Relaxed structures: Li4CS6O

In Li4CS6O, every S atom was replaced by Se or Te. Each began in the structure of Li4CS6O, and the atoms and the lattice relaxed within its symmetry.

Li4CSe6O (P31m), held on the lattice of Li4CS6O, relaxed in PBE (VASP):
{"group": "P31m", "cell": {"a": 5.664, "c": 6.814}, "sites": [["C", "1a", 0, 0, 0.2388], ["Li", "2b", "1/3", "2/3", 0.4821], ["Li", "2b", "1/3", "2/3", 0.9948], ["O", "1a", 0, 0, 0.7209], ["Se", "3c", 0, 0.3524, 0.738], ["Se", "3c", 0, 0.6758, 0.2385]]}
